Tetragonal Ti2VPt from first principles

This crystal was derived from Hf2VPt (P4/mmm) by replacing Hf by Ti.

Method
The geometry is from r2SCAN (our DFT code, 500 eV cutoff) under symmetry constraints. Values from the hybrid HSE06 (our DFT code) follow a separate relaxation.

Computing times, on virtual CPUs of a shared AMD EPYC server
Method | k-points | One run
r2SCAN (our DFT code) | 11×11×6 | 25 s on 1 CPU
OFR2 (VASP) | 11×11×6 | not given
r2SCAN+SOC (our DFT code) | 11×11×6 | 48 s on 1 CPU
HSE06 (our DFT code) | 9×9×5 | 33 s on 2 CPUs
RPA@r2SCAN (VASP) | n/a | not given
One run is the wall time to compute the 4-atom cell from scratch, at fixed geometry with those k-points, plus any analysis of its bands, orbitals and charges, which differs between methods. The RPA's time for a cell covers about twenty starts of its program, on the primitive cell and several k-meshes, which count as one run.

The plasma energy is the unscreened one, from the bands' slopes on the Fermi surface, which was sampled on a fine grid of its own, and not on the k-mesh. It is not the plasmon's energy, which is shifted by transitions between bands. Among metals that have been measured, Drude fits to optical data mostly come within 10% of such values for simple and noble metals. They are up to about 40% lower for transition metals and their compounds, and lower still for strongly correlated ones. The mean over directions is a root mean square. Spin-orbit coupling can matter with Pt: in tests on metals with 5d elements, it lowered the plasma energy by 5% typically and 17% at most. The resistivity is only the part that phonons cause in a perfect, ordered crystal, by the Boltzmann equation with harmonic phonons and no thermal expansion. In tests, half of 74 compounds measured 1.1 to 2 times r2SCAN's value, or 1.2 to 2.1 times PBEsol's, in part from their defects. A quarter measured more, carbides often several times as much, and a few about a third less than was computed. Spin-orbit coupling is left out, and can matter with Pt: in tests with Ta, W, Re, Ir and Pt, leaving it out put the resistivity 4 to 36% low. The mean over directions is the inverse of the mean conductivity, and is near a polycrystal's value. HSE06 tends to make a metal's bands too wide and its moments too large, so a GGA is often nearer to measurement.

Structure
The crystal is tetragonal (P4/mmm). Its primitive cell in POSCAR format:
Ti2VPt
1.0
3.1178 0 0
0 3.1178 0
0 0 6.2328
V Ti Pt
1 2 1
Direct
0.5 0.5 0
0 0 0.242
0 0 0.758
0.5 0.5 0.5

Properties
Property | r2SCAN | HSE06
Formation energy (eV/atom) | −0.572 | −0.581
Volume per atom (Å³) | 15.15 | 14.98
Resistivity from phonons at 300 K (mean over directions), in μΩ cm | 21.0 | n/a
Drude plasma energy (mean over directions), in eV | 5.21 | n/a

It has no band gap in r2SCAN, and the states at the Fermi level are mainly Ti d and V d. It has none in HSE06 either.

Stability
At 0 K, r2SCAN finds no imaginary vibration in a supercell of 128 atoms. The RPA's numerical error is about 5 meV per atom in a crystal with a clear gap and 15 in one without, or at times three times that, so it doesn't resolve smaller differences. In RPA@r2SCAN (VASP), at the r2SCAN geometry, this crystal's formation energy from the elements is −0.529 eV/atom.